Relaxed structures: TiGeN2O

The amount of C in TiGeN2O was varied, by putting it in place of one N atom (4-fold site) in cells of 30 and 10 atoms. In each cell the atoms and the lattice relaxed.

TiGeN2O (Cm), relaxed in PBEsol (GPAW):
{"group": "Cm", "cell": {"a": 5.421, "b": 9.918, "c": 5.33, "beta": 98.84}, "sites": [["Ge", "4b", 0.1813, 0.1679, 0.1221], ["N", "4b", 0.1232, 0.2065, 0.7851], ["N", "4b", 0.4772, 0.2315, 0.3062], ["O", "2a", 0.1116, 0, 0.208], ["O", "2a", 0.2337, 0.5, 0.6363], ["Ti", "4b", 0.2956, 0.3229, 0.5864]]}

TiGeN2O (Cm), relaxed in vdW-DF-C09 (SIESTA):
{"group": "Cm", "cell": {"a": 5.343, "b": 9.812, "c": 5.26, "beta": 97.14}, "sites": [["Ge", "4b", 0.1834, 0.1643, 0.1178], ["N", "4b", 0.1349, 0.1958, 0.7738], ["N", "4b", 0.4866, 0.2211, 0.3017], ["O", "2a", 0.0802, 0, 0.2232], ["O", "2a", 0.2181, 0.5, 0.6676], ["Ti", "4b", 0.2961, 0.3261, 0.5833]]}

C substituting for N (4-fold site) in TiGeN2O (Cm), 8.33% C, spin-polarized, relaxed in PBEsol (GPAW):
30
Lattice="2.3429 4.9856 -5.1418 2.2838 -4.9648 -5.1482 -5.827 -0.0381 -5.824" pbc="T T T"
O 0.452 -0.027 -12.625
N -1.54 2.037 -11.967
N -1.576 -2.13 -11.924
Ge -1.759 -1.722 -10.16
Ge -1.722 1.653 -10.186
O -1.409 -0.041 -9.717
N -3.276 -2.37 -9.308
N -3.244 2.305 -9.304
O 4.072 0.019 -9.236
N -0.557 -2.677 -9.078
C -0.512 2.657 -9.093
N 2.183 2.339 -8.856
N 2.156 -2.299 -8.844
Ti -2.185 -3.236 -7.721
O -4.55 -0.041 -7.701
Ti -2.196 3.167 -7.696
Ti 0.522 -1.755 -7.5
Ti 0.555 1.799 -7.439
O 0.855 0.005 -7.256
N -1.139 -2.097 -6.585
N -1.128 2.092 -6.537
N 1.566 -2.886 -6.334
N 1.599 2.923 -6.313
Ge -1.319 -1.638 -4.819
Ge -1.303 1.68 -4.777
Ge 1.361 -3.294 -4.57
Ge 1.393 3.315 -4.55
O -0.809 0.019 -4.373
Ti 0.926 -1.769 -2.132
Ti 0.937 1.76 -2.129

C substituting for N (4-fold site) in TiGeN2O (Cm), 8.33% C, spin-polarized, relaxed in vdW-DF-C09 (SIESTA):
30
Lattice="2.399 4.938 -5.1146 2.3243 -4.9229 -5.133 -5.6659 -0.055 -5.673" pbc="T T T"
O -1.332 -0.046 -14.772
O 0.737 -0.044 -12.334
N -1.408 1.889 -11.878
N -1.454 -2.017 -11.837
Ge -1.546 1.588 -10.069
Ge -1.605 -1.684 -10.048
O -1.048 -0.063 -9.49
N -3.156 -2.263 -9.187
N -3.108 2.161 -9.171
N -0.471 -2.776 -9.001
C -0.408 2.72 -9.012
N 2.202 -2.186 -8.811
N 2.233 2.216 -8.813
Ti -2.048 -3.248 -7.628
Ti -2.062 3.157 -7.593
Ti 0.619 -1.712 -7.451
O -4.272 -0.061 -7.38
Ti 0.659 1.75 -7.378
O 1.064 -0.004 -7.028
N -1.097 -1.98 -6.566
N -1.08 1.944 -6.512
N 1.571 -2.968 -6.354
N 1.611 3.003 -6.322
Ge -1.249 -1.583 -4.777
Ge -1.225 1.62 -4.725
Ge 1.388 -3.306 -4.566
Ge 1.433 3.317 -4.536
O -0.563 0.012 -4.22
Ti 0.935 -1.722 -2.143
Ti 0.958 1.706 -2.137
